Relaxed structures: PtNi6Ge

In PtNi6Ge, the spins of the Ni atoms were started parallel, alternating in sign from one plane of Ni to the next, or absent. Indices refer to the conventional cell of the ordered crystal (P-6m2). The atoms, the lattice and the sizes of the moments relaxed in each state.

PtNi6Ge (P-6m2), spins ferromagnetic, relaxed in r2SCAN (VASP) (doubtful):
{"group": "P-6m2", "cell": {"a": 5.056, "c": 4.17}, "sites": [["Ge", "1b", 0, 0, 0.5], ["Ni", "3j", 0.1695, 0.339, 0], ["Ni", "3k", 0.0054, 0.5027, 0.5], ["Pt", "1e", "2/3", "1/3", 0]]}

PtNi6Ge (P-6m2), spins alternating (0001) planes, relaxed in PBEsol (Quantum ESPRESSO):
{"group": "P-6m2", "cell": {"a": 5.025, "c": 4.14}, "sites": [["Ge", "1b", 0, 0, 0.5], ["Ni", "3j", 0.1684, 0.3368, 0], ["Ni", "3k", 0.0053, 0.5026, 0.5], ["Pt", "1e", "2/3", "1/3", 0]]}

PtNi6Ge (P-6m2), no spin, relaxed in PBEsol (Quantum ESPRESSO):
{"group": "P-6m2", "cell": {"a": 5.022, "c": 4.139}, "sites": [["Ge", "1b", 0, 0, 0.5], ["Ni", "3j", 0.1683, 0.3366, 0], ["Ni", "3k", 0.0051, 0.5026, 0.5], ["Pt", "1e", "2/3", "1/3", 0]]}

PtNi6Ge (P-6m2), no spin, relaxed in r2SCAN (VASP):
{"group": "P-6m2", "cell": {"a": 5.039, "c": 4.162}, "sites": [["Ge", "1b", 0, 0, 0.5], ["Ni", "3j", 0.1681, 0.3362, 0], ["Ni", "3k", 0.0055, 0.5028, 0.5], ["Pt", "1e", "2/3", "1/3", 0]]}
